Relaxed structures: CoNiCu2

Films of CoNiCu2 with (110) faces were cut to different thicknesses. Each has the bulk's composition, and bare surfaces. Indices refer to the conventional cell of the ordered crystal (Pmmm). On the tetragonal axes of the simpler crystal in which Co and Ni aren't told apart, (110) is of the type {101}. The in-plane lattice was held at the bulk's, and all atoms relaxed.

The (110) surface of CoNiCu2 (Pmmm), 4.1 Å film, spin-polarized, relaxed in PBEsol (VASP):
8
Lattice="4.9272 0 0 0 4.3542 0 0 0 15.0253" pbc="T T F"
Cu 1.227 2.932 6.447
Cu 3.7 2.932 6.447
Co 2.464 0.747 6.608
Ni 0 0.771 6.57
Co 2.464 3.837 8.417
Ni 0 3.812 8.455
Cu 1.227 1.651 8.579
Cu 3.7 1.651 8.579

The (110) surface of CoNiCu2 (Pmmm), 6.1 Å film, spin-polarized, relaxed in PBEsol (VASP):
12
Lattice="4.9272 0 0 0 4.3542 0 0 0 17.0507" pbc="T T F"
Ni 0 0.746 6.54
Cu 1.23 2.925 6.467
Cu 3.697 2.925 6.467
Co 2.464 0.715 6.583
Cu 1.222 1.604 8.525
Cu 3.705 1.604 8.525
Ni 0 3.781 8.525
Co 2.464 3.781 8.525
Ni 0 2.462 10.511
Co 2.464 2.493 10.468
Cu 1.23 0.283 10.584
Cu 3.697 0.283 10.584

The (110) surface of CoNiCu2 (Pmmm), 8.1 Å film, spin-polarized, relaxed in PBEsol (VASP):
16
Lattice="4.9272 0 0 0 4.3542 0 0 0 19.076" pbc="T T F"
Ni 0 0.773 6.55
Cu 1.228 2.944 6.456
Cu 3.699 2.944 6.456
Co 2.464 0.741 6.599
Cu 1.227 1.64 8.547
Cu 3.7 1.64 8.547
Ni 0 3.789 8.506
Co 2.464 3.81 8.468
Cu 1.227 0.193 10.529
Cu 3.7 0.193 10.529
Ni 0 2.398 10.57
Co 2.464 2.377 10.608
Ni 0 1.06 12.526
Co 2.464 1.092 12.477
Cu 1.228 3.244 12.62
Cu 3.699 3.244 12.62
